Relaxed structures from a DFT study of Cu on C's site in C (Fd-3m)

They can include metastable forms and reference structures, such as a clean host or a free molecule. Learned potentials proposed many of the starting structures, and made any amorphous part.

A periodic cell (C127Cu, charge +2, net moment 1 μB), relaxed in HSE06:
128
Lattice="7.1195 -7.1195 0 7.1195 0 7.1195 0 -7.1195 7.1195" pbc="T T T"
C 4.878 -3.986 1.347
C 3.133 -2.247 1.35
C 6.528 -5.64 1.481
C 1.468 -0.624 1.518
C 5.775 -6.678 2.242
C 4.002 -4.894 2.226
C 2.225 -3.125 2.23
C 7.567 -8.494 2.267
C 6.679 -7.567 3.133
C 4.878 -5.774 3.134
C 8.454 -5.79 3.13
C 3.117 -4.005 3.114
C 6.658 -3.987 3.133
C 1.341 -2.253 3.145
C 4.893 -2.225 3.115
C 3.133 -0.458 3.139
C 7.562 -10.234 4.005
C 5.78 -8.457 4.01
C 9.346 -8.459 4.016
C 4.005 -6.677 4.003
C 7.563 -6.676 4.015
C 2.226 -4.889 3.994
C 5.783 -4.894 4.013
C 4.005 -3.115 4.005
C 6.676 -9.343 4.897
C 4.894 -7.563 4.897
C 8.456 -7.566 4.902
C 3.134 -5.771 4.871
C 6.674 -5.785 4.901
C 10.235 -5.786 4.897
C 1.34 -3.975 4.865
C 4.893 -4.004 4.895
C 8.454 -4.007 4.897
C 3.118 -2.224 4.896
C 6.658 -2.242 4.876
C 4.879 -0.455 4.875
C 7.568 -11.974 5.743
C 5.78 -10.23 5.783
C 9.345 -10.224 5.779
C 4.001 -8.454 5.785
C 7.562 -8.452 5.787
C 11.121 -8.454 5.784
C 2.239 -6.667 5.76
C 5.782 -6.675 5.787
C 9.343 -6.674 5.787
C 4.01 -4.892 5.782
C 7.563 -4.896 5.787
C 5.783 -3.122 5.784
C 1.468 -5.605 6.492
C 6.528 -0.589 6.528
C 6.68 -11.108 6.671
C 4.893 -9.342 6.675
C 8.456 -9.338 6.673
C 3.115 -7.559 6.679
C 6.674 -7.563 6.676
C 10.232 -7.565 6.674
C 4.896 -5.785 6.675
C 8.454 -5.786 6.676
C 12.007 -5.789 6.678
C 3.133 -3.982 6.659
C 6.674 -4.01 6.676
C 10.235 -4.006 6.676
C 4.878 -2.243 6.662
C 8.453 -2.237 6.681
Cu 7.624 -13.794 7.565
C 5.776 -11.999 7.559
C 9.357 -11.992 7.558
C 4.005 -10.236 7.561
C 7.564 -10.225 7.562
C 11.125 -10.232 7.568
C 2.237 -8.476 7.571
C 5.782 -8.452 7.563
C 9.343 -8.452 7.565
C 12.896 -8.468 7.57
C 4.004 -6.674 7.564
C 7.562 -6.674 7.564
C 11.118 -6.674 7.564
C 5.782 -4.896 7.566
C 9.343 -4.897 7.564
C 7.564 -3.124 7.566
C 8.453 -11.111 8.448
C 3.115 -5.79 8.45
C 6.674 -9.339 8.453
C 10.235 -9.342 8.453
C 4.896 -7.564 8.454
C 8.453 -7.563 8.453
C 12.006 -7.56 8.451
C 6.674 -5.785 8.453
C 10.232 -5.784 8.455
C 4.894 -4.007 8.454
C 8.457 -4.011 8.456
C 6.68 -2.24 8.457
C 11.12 -12.015 9.344
C 5.784 -10.226 9.345
C 9.344 -10.231 9.344
C 12.9 -10.238 9.346
C 4.01 -8.456 9.347
C 7.563 -8.453 9.342
C 11.122 -8.454 9.344
C 5.782 -6.673 9.342
C 9.343 -6.675 9.341
C 7.562 -4.896 9.342
C 9.358 -13.801 9.37
C 7.575 -12.003 9.356
C 10.232 -11.124 10.234
C 8.455 -9.342 10.232
C 12.013 -9.344 10.234
C 6.674 -7.563 10.228
C 10.235 -7.562 10.231
C 4.893 -5.786 10.232
C 8.456 -5.783 10.227
C 6.676 -4.006 10.232
C 11.124 -13.792 11.126
C 9.345 -12.014 11.129
C 12.899 -12.011 11.119
C 7.573 -10.234 11.124
C 11.122 -10.234 11.124
C 5.783 -8.455 11.115
C 9.345 -8.454 11.12
C 7.564 -6.672 11.114
C 12.013 -11.124 12.015
C 10.232 -9.344 12.015
C 8.454 -7.558 11.999
C 6.679 -5.781 11.996
C 12.895 -13.79 12.887
C 11.122 -12.014 12.905
C 9.344 -10.237 12.905
C 7.575 -8.464 12.892

A periodic cell (C127Cu, charge +1, net moment 2 μB), relaxed in HSE06:
128
Lattice="7.1195 -7.1195 0 7.1195 0 7.1195 0 -7.1195 7.1195" pbc="T T T"
C 4.872 -3.987 1.338
C 3.138 -2.245 1.34
C 6.51 -5.667 1.453
C 1.493 -0.607 1.499
C 5.755 -6.673 2.243
C 3.994 -4.893 2.225
C 2.226 -3.121 2.227
C 7.577 -8.483 2.255
C 6.677 -7.564 3.12
C 4.872 -5.782 3.132
C 8.454 -5.793 3.118
C 3.113 -4.004 3.114
C 6.661 -3.994 3.125
C 1.338 -2.247 3.137
C 4.897 -2.226 3.115
C 3.139 -0.45 3.135
C 7.566 -10.234 4.004
C 5.783 -8.454 4.005
C 9.346 -8.456 4.011
C 4.003 -6.675 4.001
C 7.562 -6.676 4.007
C 2.227 -4.891 3.996
C 5.78 -4.896 4.007
C 4.004 -3.114 4.004
C 6.676 -9.345 4.894
C 4.896 -7.563 4.894
C 8.454 -7.565 4.897
C 3.139 -5.779 4.872
C 6.675 -5.784 4.895
C 10.23 -5.784 4.894
C 1.337 -3.982 4.871
C 4.897 -4.003 4.892
C 8.453 -4.005 4.894
C 3.114 -2.224 4.894
C 6.661 -2.234 4.883
C 4.872 -0.447 4.876
C 7.577 -11.984 5.752
C 5.783 -10.233 5.784
C 9.346 -10.227 5.78
C 4.007 -8.455 5.782
C 7.562 -8.454 5.784
C 11.114 -8.455 5.782
C 2.257 -6.663 5.756
C 5.785 -6.674 5.784
C 9.339 -6.674 5.784
C 4.014 -4.89 5.779
C 7.562 -4.894 5.784
C 5.78 -3.117 5.785
C 1.492 -5.624 6.508
C 6.513 -0.56 6.555
C 6.678 -11.12 6.673
C 4.896 -9.344 6.675
C 8.454 -9.342 6.672
C 3.127 -7.562 6.675
C 6.675 -7.564 6.674
C 10.227 -7.564 6.674
C 4.899 -5.783 6.672
C 8.452 -5.784 6.674
C 11.995 -5.783 6.673
C 3.137 -3.984 6.667
C 6.675 -4.005 6.674
C 10.23 -4.004 6.674
C 4.872 -2.241 6.67
C 8.454 -2.227 6.683
Cu 7.611 -13.791 7.566
C 5.756 -11.996 7.564
C 9.375 -11.989 7.554
C 4.003 -10.236 7.561
C 7.562 -10.231 7.562
C 11.123 -10.232 7.566
C 2.256 -8.479 7.573
C 5.785 -8.454 7.563
C 9.339 -8.454 7.564
C 12.876 -8.47 7.564
C 4.012 -6.674 7.563
C 7.562 -6.674 7.563
C 11.113 -6.674 7.563
C 5.785 -4.894 7.564
C 9.339 -4.894 7.564
C 7.562 -3.116 7.566
C 8.454 -11.121 8.444
C 6.675 -9.343 8.454
C 10.23 -9.344 8.453
C 4.899 -7.566 8.454
C 8.452 -7.564 8.453
C 11.994 -7.564 8.455
C 3.127 -5.787 8.452
C 6.675 -5.784 8.453
C 10.227 -5.784 8.454
C 4.897 -4.004 8.453
C 8.454 -4.006 8.454
C 6.679 -2.228 8.454
C 7.566 -12.016 9.341
C 11.126 -12.013 9.345
C 5.781 -10.231 9.342
C 9.34 -10.235 9.343
C 12.903 -10.235 9.344
C 4.014 -8.458 9.348
C 7.562 -8.454 9.343
C 11.115 -8.457 9.347
C 5.785 -6.674 9.342
C 9.339 -6.674 9.343
C 7.562 -4.894 9.343
C 9.376 -13.804 9.371
C 10.232 -11.125 10.233
C 8.453 -9.344 10.232
C 12.015 -9.344 10.234
C 6.675 -7.564 10.232
C 10.23 -7.563 10.233
C 4.896 -5.785 10.233
C 8.454 -5.782 10.23
C 6.676 -4.004 10.233
C 11.123 -13.792 11.126
C 9.34 -12.015 11.122
C 12.902 -12.014 11.122
C 7.568 -10.234 11.124
C 11.121 -10.233 11.123
C 5.78 -8.452 11.12
C 9.34 -8.453 11.123
C 7.562 -6.673 11.12
C 12.014 -11.124 12.013
C 10.232 -9.343 12.014
C 8.455 -7.555 12.009
C 6.678 -5.784 12.007
C 12.876 -13.795 12.885
C 11.116 -12.01 12.9
C 9.34 -10.232 12.904
C 7.566 -8.451 12.905

A periodic cell (C127Cu, net moment 3 μB), relaxed in HSE06:
128
Lattice="7.1195 -7.1195 0 7.1195 0 7.1195 0 -7.1195 7.1195" pbc="T T T"
C 4.875 -3.982 1.333
C 3.132 -2.243 1.335
C 6.53 -5.639 1.478
C 1.474 -0.583 1.474
C 7.575 -8.477 2.248
C 5.758 -6.661 2.25
C 3.998 -4.892 2.225
C 2.224 -3.119 2.227
C 6.676 -7.561 3.119
C 4.875 -5.783 3.134
C 8.453 -5.785 3.118
C 3.115 -4.005 3.112
C 6.673 -3.984 3.132
C 1.332 -2.242 3.132
C 4.892 -2.221 3.111
C 3.132 -0.444 3.133
C 7.565 -10.232 4.003
C 5.783 -8.454 4.004
C 9.343 -8.457 4.01
C 4.002 -6.671 4.003
C 7.563 -6.672 4.006
C 2.224 -4.889 3.997
C 5.78 -4.89 4.011
C 4.002 -3.113 4.003
C 6.676 -9.342 4.894
C 4.895 -7.562 4.893
C 8.455 -7.563 4.896
C 3.132 -5.782 4.873
C 6.673 -5.783 4.895
C 10.233 -5.783 4.893
C 1.331 -3.984 4.874
C 4.892 -4.005 4.895
C 8.453 -4.004 4.894
C 3.115 -2.222 4.894
C 6.673 -2.241 4.874
C 4.875 -0.443 4.872
C 7.575 -11.988 5.758
C 5.783 -10.232 5.782
C 9.343 -10.226 5.779
C 4.003 -8.452 5.784
C 7.563 -8.451 5.784
C 11.117 -8.454 5.781
C 2.247 -6.66 5.758
C 5.783 -6.673 5.784
C 9.341 -6.672 5.784
C 4.007 -4.893 5.782
C 7.561 -4.894 5.784
C 5.78 -3.121 5.78
C 1.474 -5.643 6.533
C 6.53 -0.587 6.529
C 6.676 -11.117 6.675
C 4.894 -9.343 6.673
C 8.455 -9.34 6.673
C 3.117 -7.561 6.675
C 6.674 -7.562 6.673
C 10.231 -7.564 6.672
C 4.896 -5.784 6.674
C 8.453 -5.783 6.673
C 12.011 -5.787 6.677
C 3.132 -3.983 6.672
C 6.673 -4.005 6.674
C 10.233 -4.003 6.673
C 4.875 -2.244 6.673
C 8.453 -2.227 6.675
Cu 7.559 -13.792 7.563
C 5.758 -11.986 7.574
C 9.366 -11.988 7.55
C 4.002 -10.232 7.564
C 7.563 -10.229 7.563
C 11.121 -10.233 7.562
C 2.247 -8.477 7.576
C 5.783 -8.452 7.562
C 9.341 -8.451 7.564
C 12.878 -8.479 7.552
C 4.004 -6.673 7.563
C 7.562 -6.673 7.563
C 11.118 -6.673 7.563
C 5.783 -4.894 7.564
C 9.341 -4.894 7.562
C 7.563 -3.116 7.563
C 12.011 -7.559 8.449
C 8.453 -11.118 8.451
C 6.673 -9.34 8.452
C 10.233 -9.342 8.452
C 4.897 -7.562 8.452
C 8.453 -7.562 8.453
C 3.117 -5.785 8.451
C 6.674 -5.783 8.453
C 10.231 -5.782 8.454
C 4.894 -4.003 8.453
C 8.455 -4.005 8.453
C 6.676 -2.229 8.451
C 11.123 -12.014 9.342
C 5.78 -10.225 9.346
C 9.341 -10.231 9.342
C 12.902 -10.233 9.344
C 4.007 -8.453 9.343
C 7.561 -8.452 9.342
C 11.121 -8.449 9.34
C 5.782 -6.672 9.342
C 9.341 -6.673 9.341
C 7.563 -4.894 9.341
C 9.367 -13.806 9.367
C 7.553 -11.988 9.367
C 10.233 -11.123 10.232
C 8.452 -9.342 10.232
C 12.012 -9.341 10.23
C 6.673 -7.562 10.23
C 10.233 -7.562 10.233
C 4.894 -5.783 10.233
C 8.455 -5.783 10.23
C 6.676 -4.004 10.232
C 11.121 -13.794 11.123
C 9.341 -12.013 11.124
C 12.902 -12.011 11.122
C 7.561 -10.233 11.123
C 11.122 -10.232 11.123
C 5.78 -8.456 11.115
C 9.341 -8.452 11.121
C 7.563 -6.673 11.12
C 12.012 -11.124 12.014
C 10.233 -9.342 12.013
C 8.453 -7.561 12.008
C 6.676 -5.785 12.007
C 12.878 -13.804 12.876
C 11.121 -12.016 12.906
C 9.341 -10.234 12.903
C 7.553 -8.477 12.878

A periodic cell (C127Cu, charge -1, net moment 2 μB), relaxed in HSE06:
128
Lattice="7.1195 -7.1195 0 7.1195 0 7.1195 0 -7.1195 7.1195" pbc="T T T"
C 4.883 -3.991 1.329
C 3.133 -2.246 1.332
C 6.552 -5.669 1.454
C 1.448 -0.614 1.51
C 5.768 -6.664 2.244
C 4.003 -4.894 2.225
C 2.225 -3.122 2.229
C 7.581 -8.498 2.271
C 6.677 -7.569 3.122
C 4.883 -5.791 3.128
C 8.453 -5.79 3.12
C 3.116 -4.007 3.111
C 6.678 -3.99 3.129
C 1.328 -2.253 3.144
C 4.897 -2.224 3.113
C 3.134 -0.442 3.137
C 7.567 -10.234 4.004
C 5.781 -8.453 4.008
C 9.345 -8.458 4.013
C 4.005 -6.67 4
C 7.562 -6.677 4.008
C 2.226 -4.889 3.995
C 5.782 -4.893 4.008
C 4.004 -3.114 4.004
C 6.674 -9.343 4.895
C 4.891 -7.563 4.896
C 8.455 -7.565 4.898
C 3.134 -5.787 4.871
C 6.674 -5.785 4.896
C 10.235 -5.785 4.896
C 1.327 -3.975 4.864
C 4.897 -4.005 4.895
C 8.454 -4.006 4.895
C 3.116 -2.222 4.897
C 6.678 -2.239 4.878
C 4.883 -0.438 4.879
C 7.581 -11.969 5.737
C 5.781 -10.23 5.785
C 9.345 -10.226 5.779
C 7.561 -8.453 5.786
C 11.122 -8.454 5.782
C 3.995 -8.45 5.787
C 5.78 -6.673 5.785
C 9.343 -6.675 5.786
C 2.239 -6.645 5.752
C 4.007 -4.891 5.78
C 7.562 -4.895 5.785
C 5.782 -3.118 5.783
C 1.448 -5.614 6.498
C 6.552 -0.56 6.553
C 6.678 -11.117 6.669
C 4.891 -9.341 6.674
C 8.455 -9.341 6.673
C 3.104 -7.558 6.68
C 6.672 -7.563 6.674
C 10.235 -7.564 6.674
C 4.892 -5.784 6.674
C 8.454 -5.785 6.674
C 12.016 -5.786 6.675
C 3.133 -3.983 6.675
C 6.674 -4.006 6.675
C 10.235 -4.006 6.675
C 4.883 -2.238 6.679
C 8.453 -2.228 6.68
C 9.357 -11.985 7.534
Cu 7.65 -13.793 7.564
C 5.77 -11.996 7.574
C 4.005 -10.237 7.567
C 7.561 -10.231 7.561
C 11.125 -10.231 7.56
C 2.237 -8.482 7.593
C 5.781 -8.453 7.564
C 9.343 -8.453 7.563
C 12.889 -8.471 7.553
C 3.996 -6.674 7.563
C 7.561 -6.674 7.564
C 11.124 -6.674 7.564
C 5.78 -4.895 7.563
C 9.343 -4.896 7.564
C 7.562 -3.117 7.566
C 8.453 -11.12 8.447
C 3.104 -5.791 8.448
C 6.674 -9.342 8.453
C 10.235 -9.343 8.452
C 4.892 -7.564 8.453
C 8.454 -7.563 8.453
C 12.016 -7.562 8.451
C 6.672 -5.784 8.453
C 10.235 -5.784 8.453
C 4.891 -4.006 8.453
C 8.455 -4.007 8.454
C 6.678 -2.231 8.459
C 11.115 -12.018 9.34
C 5.782 -10.23 9.344
C 9.341 -10.233 9.34
C 12.901 -10.237 9.342
C 4.007 -8.457 9.347
C 7.562 -8.453 9.342
C 11.124 -8.452 9.342
C 5.78 -6.675 9.341
C 9.343 -6.673 9.342
C 7.561 -4.895 9.341
C 9.358 -13.823 9.375
C 7.553 -11.997 9.361
C 10.23 -11.125 10.232
C 8.454 -9.343 10.232
C 12.014 -9.344 10.233
C 6.674 -7.563 10.231
C 10.236 -7.563 10.231
C 4.891 -5.785 10.231
C 8.455 -5.783 10.229
C 6.674 -4.005 10.233
C 11.125 -13.797 11.127
C 9.341 -12.017 11.125
C 12.9 -12.015 11.119
C 7.563 -10.234 11.123
C 11.12 -10.234 11.123
C 5.782 -8.455 11.119
C 9.341 -8.451 11.121
C 7.562 -6.672 11.119
C 12.014 -11.123 12.013
C 10.23 -9.342 12.015
C 8.453 -7.558 12.008
C 6.678 -5.779 12.004
C 12.888 -13.804 12.883
C 11.124 -12.015 12.905
C 9.341 -10.235 12.906
C 7.553 -8.47 12.885

A periodic cell (C127Cu, charge -2, net moment 1 μB), relaxed in HSE06:
128
Lattice="7.1195 -7.1195 0 7.1195 0 7.1195 0 -7.1195 7.1195" pbc="T T T"
C 4.874 -3.987 1.326
C 3.138 -2.244 1.327
C 6.52 -5.683 1.444
C 1.484 -0.591 1.49
C 7.593 -8.475 2.25
C 5.751 -6.655 2.245
C 3.995 -4.892 2.225
C 2.225 -3.117 2.226
C 6.677 -7.562 3.109
C 4.873 -5.792 3.132
C 8.452 -5.792 3.107
C 3.112 -4.004 3.111
C 6.676 -3.993 3.124
C 1.327 -2.245 3.136
C 4.897 -2.223 3.112
C 3.138 -0.436 3.136
C 7.571 -10.232 4.003
C 5.786 -8.45 4.002
C 9.344 -8.455 4.01
C 4.004 -6.668 4
C 7.561 -6.674 4
C 2.226 -4.891 3.997
C 5.779 -4.894 4.006
C 4.002 -3.113 4.003
C 6.674 -9.345 4.892
C 4.894 -7.564 4.892
C 8.452 -7.563 4.894
C 3.139 -5.79 4.869
C 6.674 -5.783 4.893
C 10.232 -5.782 4.891
C 1.327 -3.981 4.87
C 4.898 -4.003 4.894
C 8.453 -4.001 4.892
C 3.112 -2.222 4.895
C 6.677 -2.233 4.882
C 4.873 -0.434 4.876
C 7.593 -11.99 5.756
C 5.786 -10.236 5.786
C 9.344 -10.228 5.781
C 7.561 -8.454 5.783
C 11.115 -8.453 5.782
C 4.002 -8.449 5.786
C 5.782 -6.673 5.783
C 9.339 -6.672 5.782
C 2.254 -6.641 5.755
C 4.01 -4.89 5.779
C 7.561 -4.891 5.782
C 5.779 -3.114 5.784
C 1.484 -5.637 6.514
C 6.524 -0.542 6.564
C 6.678 -11.132 6.674
C 4.894 -9.345 6.672
C 8.452 -9.343 6.673
C 3.115 -7.559 6.676
C 6.673 -7.564 6.673
C 10.229 -7.562 6.673
C 4.896 -5.782 6.673
C 8.452 -5.782 6.672
C 12.006 -5.783 6.673
C 3.137 -3.982 6.678
C 6.674 -4.001 6.673
C 10.231 -4 6.673
C 4.874 -2.238 6.681
C 8.451 -2.212 6.683
C 9.37 -11.991 7.53
C 12.873 -8.467 7.545
Cu 7.601 -13.79 7.565
C 5.752 -11.997 7.582
C 4.004 -10.236 7.568
C 7.561 -10.238 7.561
C 11.123 -10.229 7.558
C 2.252 -8.475 7.595
C 5.782 -8.454 7.562
C 9.339 -8.454 7.563
C 4.003 -6.673 7.563
C 7.561 -6.673 7.563
C 11.117 -6.673 7.563
C 5.783 -4.891 7.563
C 9.339 -4.891 7.563
C 7.561 -3.107 7.564
C 8.45 -11.133 8.443
C 3.114 -5.787 8.45
C 6.674 -9.345 8.452
C 10.231 -9.346 8.453
C 4.897 -7.563 8.453
C 8.452 -7.564 8.453
C 12.006 -7.562 8.454
C 6.673 -5.782 8.453
C 10.229 -5.783 8.453
C 4.894 -4.001 8.453
C 8.453 -4.002 8.453
C 6.679 -2.214 8.451
C 7.538 -12.01 9.349
C 11.122 -12.016 9.339
C 5.779 -10.231 9.342
C 9.335 -10.239 9.338
C 12.906 -10.23 9.339
C 4.01 -8.455 9.346
C 7.561 -8.454 9.343
C 11.117 -8.452 9.342
C 5.783 -6.673 9.343
C 9.339 -6.673 9.343
C 7.561 -4.892 9.343
C 9.372 -13.824 9.37
C 10.231 -11.125 10.23
C 8.453 -9.345 10.234
C 12.014 -9.342 10.231
C 6.674 -7.563 10.233
C 10.231 -7.563 10.235
C 4.894 -5.783 10.234
C 8.453 -5.782 10.232
C 6.675 -4 10.234
C 11.123 -13.798 11.126
C 9.336 -12.016 11.119
C 12.906 -12.015 11.123
C 7.557 -10.233 11.122
C 11.12 -10.233 11.122
C 5.779 -8.452 11.12
C 9.336 -8.449 11.126
C 7.561 -6.671 11.125
C 12.014 -11.124 12.013
C 10.231 -9.341 12.014
C 8.453 -7.554 12.018
C 6.677 -5.784 12.016
C 12.871 -13.81 12.882
C 11.117 -12.013 12.904
C 9.335 -10.226 12.907
C 7.54 -8.455 12.896

A periodic cell (C127Cu, charge -3), relaxed in HSE06:
128
Lattice="7.1195 -7.1195 0 7.1195 0 7.1195 0 -7.1195 7.1195" pbc="T T T"
C 4.875 -3.985 1.324
C 3.133 -2.242 1.324
C 6.534 -5.644 1.475
C 1.476 -0.586 1.476
C 7.592 -8.468 2.237
C 5.767 -6.644 2.241
C 3.998 -4.892 2.226
C 2.224 -3.117 2.226
C 6.68 -7.559 3.107
C 4.875 -5.794 3.133
C 8.452 -5.787 3.109
C 3.111 -4.007 3.111
C 6.685 -3.985 3.133
C 1.324 -2.243 3.132
C 4.896 -2.222 3.111
C 3.132 -0.434 3.132
C 7.574 -10.234 4.004
C 9.344 -8.456 4.007
C 5.789 -8.449 4.001
C 4.003 -6.666 4.003
C 7.563 -6.672 4
C 2.224 -4.893 4
C 5.78 -4.892 4.008
C 4.002 -3.114 4.004
C 6.676 -9.345 4.892
C 4.894 -7.564 4.892
C 8.454 -7.563 4.893
C 3.133 -5.795 4.876
C 6.674 -5.784 4.894
C 10.237 -5.785 4.893
C 1.325 -3.986 4.875
C 4.896 -4.007 4.896
C 8.457 -4.003 4.893
C 3.111 -2.222 4.897
C 6.685 -2.244 4.874
C 4.875 -0.434 4.875
C 7.592 -11.999 5.77
C 5.79 -10.236 5.788
C 9.344 -10.23 5.782
C 7.563 -8.454 5.783
C 11.118 -8.456 5.782
C 4.002 -8.45 5.788
C 5.782 -6.673 5.784
C 9.343 -6.674 5.783
C 2.24 -6.645 5.766
C 4.006 -4.893 5.781
C 7.563 -4.894 5.783
C 5.781 -3.118 5.781
C 1.476 -5.643 6.532
C 6.534 -0.585 6.533
C 6.679 -11.13 6.679
C 4.895 -9.346 6.673
C 8.454 -9.343 6.674
C 3.11 -7.561 6.677
C 6.674 -7.564 6.673
C 10.234 -7.563 6.674
C 4.894 -5.784 6.674
C 8.455 -5.783 6.673
C 12.021 -5.788 6.678
C 3.133 -3.986 6.684
C 6.674 -4.004 6.674
C 10.237 -4.004 6.674
C 4.875 -2.245 6.684
C 8.451 -2.22 6.676
C 9.361 -11.995 7.534
C 12.885 -8.472 7.533
Cu 7.57 -13.794 7.563
C 5.765 -11.996 7.594
C 4.003 -10.234 7.571
C 7.563 -10.238 7.564
C 11.122 -10.233 7.557
C 2.242 -8.472 7.593
C 5.783 -8.454 7.564
C 9.344 -8.454 7.563
C 4 -6.674 7.564
C 7.563 -6.674 7.564
C 11.127 -6.674 7.564
C 5.783 -4.894 7.563
C 9.343 -4.894 7.564
C 7.563 -3.111 7.562
C 12.021 -7.56 8.449
C 3.111 -5.787 8.45
C 6.679 -2.218 8.448
C 8.451 -11.128 8.452
C 6.675 -9.344 8.453
C 10.237 -9.344 8.454
C 4.895 -7.564 8.453
C 8.456 -7.565 8.454
C 6.674 -5.784 8.455
C 10.235 -5.784 8.453
C 4.894 -4.003 8.453
C 8.454 -4.004 8.453
C 11.121 -12.018 9.339
C 5.78 -10.23 9.345
C 9.34 -10.236 9.339
C 12.908 -10.232 9.339
C 4.006 -8.455 9.345
C 7.563 -8.454 9.343
C 11.126 -8.449 9.339
C 5.783 -6.675 9.344
C 9.344 -6.674 9.344
C 7.564 -4.894 9.344
C 9.36 -13.823 9.36
C 7.532 -11.993 9.365
C 10.234 -11.125 10.232
C 8.456 -9.345 10.235
C 12.018 -9.342 10.231
C 6.675 -7.564 10.233
C 10.236 -7.564 10.235
C 4.894 -5.784 10.235
C 8.454 -5.785 10.233
C 6.676 -4.003 10.235
C 11.122 -13.801 11.124
C 9.34 -12.018 11.121
C 12.909 -12.018 11.126
C 7.559 -10.234 11.123
C 11.124 -10.234 11.123
C 5.78 -8.455 11.119
C 9.34 -8.45 11.125
C 7.563 -6.675 11.127
C 12.018 -11.126 12.015
C 10.234 -9.342 12.015
C 8.451 -7.562 12.017
C 6.68 -5.789 12.02
C 12.886 -13.823 12.886
C 11.126 -12.019 12.907
C 9.34 -10.232 12.908
C 7.532 -8.475 12.882

A periodic cell (C127Cu, charge +3), relaxed in HSE06:
128
Lattice="7.1195 -7.1195 0 7.1195 0 7.1195 0 -7.1195 7.1195" pbc="T T T"
C 4.87 -3.98 1.353
C 3.136 -2.246 1.354
C 6.515 -5.614 1.505
C 1.497 -0.601 1.49
C 7.566 -8.468 2.239
C 5.771 -6.674 2.243
C 3.997 -4.892 2.228
C 2.225 -3.12 2.228
C 6.68 -7.561 3.128
C 4.87 -5.769 3.14
C 8.453 -5.787 3.13
C 3.113 -4.004 3.116
C 6.653 -3.98 3.14
C 1.345 -2.246 3.137
C 4.893 -2.224 3.115
C 3.135 -0.463 3.136
C 7.56 -10.234 4.005
C 5.784 -8.456 4.007
C 9.344 -8.457 4.01
C 4.002 -6.683 4.006
C 7.564 -6.674 4.012
C 2.224 -4.892 3.999
C 5.781 -4.893 4.013
C 4.004 -3.115 4.005
C 6.677 -9.342 4.897
C 4.898 -7.564 4.897
C 8.456 -7.564 4.9
C 3.136 -5.766 4.873
C 6.675 -5.784 4.901
C 10.233 -5.786 4.897
C 1.345 -3.983 4.873
C 4.892 -4.005 4.895
C 8.456 -4.008 4.898
C 3.113 -2.226 4.894
C 6.653 -2.249 4.87
C 4.87 -0.46 4.87
C 7.566 -11.999 5.77
C 5.784 -10.232 5.783
C 9.344 -10.228 5.782
C 4.008 -8.455 5.783
C 7.564 -8.452 5.786
C 11.116 -8.457 5.782
C 2.239 -6.68 5.773
C 5.786 -6.675 5.786
C 9.343 -6.674 5.787
C 4.011 -4.894 5.784
C 7.564 -4.896 5.787
C 5.781 -3.123 5.783
C 1.497 -5.629 6.52
C 6.515 -0.615 6.504
C 6.68 -11.111 6.678
C 4.898 -9.341 6.675
C 8.455 -9.338 6.675
C 3.129 -7.561 6.678
C 6.676 -7.563 6.676
C 10.23 -7.564 6.674
C 4.901 -5.784 6.675
C 8.454 -5.785 6.676
C 12.003 -5.789 6.679
C 3.136 -3.983 6.655
C 6.675 -4.01 6.674
C 10.233 -4.007 6.675
C 4.871 -2.249 6.657
C 8.453 -2.24 6.677
Cu 7.539 -13.794 7.565
C 5.771 -11.997 7.562
C 9.358 -12.003 7.572
C 4.003 -10.232 7.555
C 7.565 -10.227 7.564
C 11.122 -10.235 7.574
C 2.238 -8.465 7.556
C 5.786 -8.453 7.564
C 9.343 -8.453 7.565
C 12.891 -8.471 7.567
C 4.013 -6.674 7.564
C 7.564 -6.675 7.565
C 11.118 -6.674 7.565
C 5.786 -4.896 7.565
C 9.343 -4.896 7.564
C 7.564 -3.122 7.564
C 8.453 -11.11 8.452
C 6.676 -9.339 8.454
C 10.233 -9.341 8.454
C 4.9 -7.564 8.454
C 8.455 -7.563 8.453
C 12.003 -7.559 8.45
C 3.129 -5.788 8.452
C 6.676 -5.786 8.453
C 10.23 -5.784 8.455
C 4.899 -4.006 8.454
C 8.456 -4.009 8.454
C 6.68 -2.238 8.451
C 11.127 -12.012 9.346
C 5.781 -10.225 9.346
C 9.346 -10.231 9.346
C 12.903 -10.236 9.347
C 4.011 -8.455 9.346
C 7.564 -8.453 9.342
C 11.123 -8.455 9.345
C 5.786 -6.674 9.343
C 9.343 -6.674 9.342
C 7.564 -4.896 9.342
C 9.358 -13.788 9.356
C 7.572 -11.998 9.361
C 10.236 -11.125 10.233
C 8.456 -9.341 10.231
C 12.016 -9.343 10.234
C 6.675 -7.564 10.229
C 10.233 -7.564 10.232
C 4.898 -5.785 10.232
C 8.455 -5.784 10.228
C 6.677 -4.007 10.232
C 11.122 -13.786 11.122
C 9.347 -12.012 11.128
C 12.903 -12.012 11.122
C 7.578 -10.234 11.124
C 11.125 -10.235 11.124
C 5.781 -8.456 11.115
C 9.346 -8.455 11.122
C 7.564 -6.674 11.117
C 12.016 -11.125 12.015
C 10.236 -9.343 12.014
C 8.453 -7.561 12
C 6.68 -5.788 12.001
C 12.89 -13.794 12.886
C 11.122 -12.013 12.903
C 9.347 -10.237 12.902
C 7.573 -8.471 12.888
